Relaxed structures: FeCu3

Biaxial strain was applied to FeCu3 in the (001) plane. Positive strain is tensile. The atoms and the rest of the lattice relaxed, so that the only stress is the imposed one.

FeCu3 (P4/mmm), -1.2% biaxial strain in the (001) plane, spin-polarized, relaxed in PBEsol:
{"group": "P4/mmm", "cell": {"a": 3.49, "c": 3.734}, "sites": [["Cu", "1c", 0.5, 0.5, 0], ["Cu", "2e", 0, 0.5, 0.5], ["Fe", "1a", 0, 0, 0]]}

FeCu3 (P4/mmm), +1.2% biaxial strain in the (001) plane, spin-polarized, relaxed in PBEsol:
{"group": "P4/mmm", "cell": {"a": 3.575, "c": 3.615}, "sites": [["Cu", "1c", 0.5, 0.5, 0], ["Cu", "2e", 0, 0.5, 0.5], ["Fe", "1a", 0, 0, 0]]}

FeCu3 (P4/mmm), +2.4% biaxial strain in the (001) plane, spin-polarized, relaxed in PBEsol:
{"group": "P4/mmm", "cell": {"a": 3.617, "c": 3.553}, "sites": [["Cu", "1c", 0.5, 0.5, 0], ["Cu", "2e", 0, 0.5, 0.5], ["Fe", "1a", 0, 0, 0]]}

FeCu3 (P4/mmm), +2.4% biaxial strain in the (001) plane, other dimensions held, spin-polarized, relaxed in PBEsol:
{"group": "P4/mmm", "cell": {"a": 3.617, "c": 3.676}, "sites": [["Cu", "1c", 0.5, 0.5, 0], ["Cu", "2e", 0, 0.5, 0.5], ["Fe", "1a", 0, 0, 0]]}
